Computed properties of C4H8N2Se4 (C2/m)

This crystal was modelled from C4H8N2O4 (C2/m) by replacing O by Se.

Method
The geometry is from r2SCAN+D3(BJ) (our DFT code, 500 eV cutoff) under symmetry constraints. Values from the hybrid HSE06+D3(BJ) (our DFT code) and rVV10 (our DFT code) follow a separate relaxation.

Computing times, on virtual CPUs of a shared AMD EPYC server
Method | k-points | One run
r2SCAN+D3(BJ) (our DFT code) | 5×5×8 | 2 min on 1 CPU
rVV10 (our DFT code) | 5×5×8 | 81 s on 1 CPU
r2SCAN (our DFT code) | 5×5×8 | 1.8 min on 2 CPUs
HSE06+D3(BJ) (our DFT code) | 5×5×8 | 88 s on 8 CPUs
One run is the wall time to compute the 18-atom cell from scratch, at fixed geometry with those k-points, plus any analysis of its bands, orbitals and charges, which differs between methods.

The cell's proportions changed by 41% as it relaxed. A machine-learned potential finds that this structure, once disturbed, distorts and gains at least 7 meV per atom. The formation energy's elemental references include diamond-cubic C. HSE06+D3(BJ) (our DFT code): In tests on layered crystals, this functional made a layer's own lattice about 1% too small, and put the layers about 3% too close. The density of states is a broadened average over interpolated bands, and can be 20% or more from the value at the Fermi level itself.

Structure
data_C4H8N2Se4
_symmetry_space_group_name_H-M 'C2/m'
_symmetry_Int_Tables_number 12
_cell_length_a 10.421
_cell_length_b 12.873
_cell_length_c 4.228
_cell_angle_alpha 90
_cell_angle_beta 102.02
_cell_angle_gamma 90
loop_
_atom_site_label
_atom_site_fract_x
_atom_site_fract_y
_atom_site_fract_z
H1 0.0648 0.2425 0.6572
H2 0.0549 0.3353 0.3778
C1 0.8241 0 0.1187
C2 0.9466 0 0.0383
N1 0 0.2895 0.5
Se1 0.2516 0.3713 0.1565

Properties
Band gap (eV): r2SCAN+D3(BJ) gives 0.24, HSE06+D3(BJ) gives 0.75, rVV10 gives 0.00
Formation energy (eV/atom): r2SCAN+D3(BJ) gives 0.065, HSE06+D3(BJ) gives 0.094, rVV10 gives 0.069
Volume per atom (Å³): r2SCAN+D3(BJ) gives 15.41, HSE06+D3(BJ) gives 15.30, rVV10 gives 15.35
Density of states within 0.4 eV of E_F (states/eV per atom): rVV10 gives 0.14

Local-orbital vdW-DF in the program SIESTA disagrees on the volume per atom, giving 17.09 Å³.

Stability
At 0 K, r2SCAN+D3(BJ) finds no imaginary vibration at the zone centre, though rVV10 finds almost no stiffness against one strain. In r2SCAN+D3(BJ) it is unstable against its elements.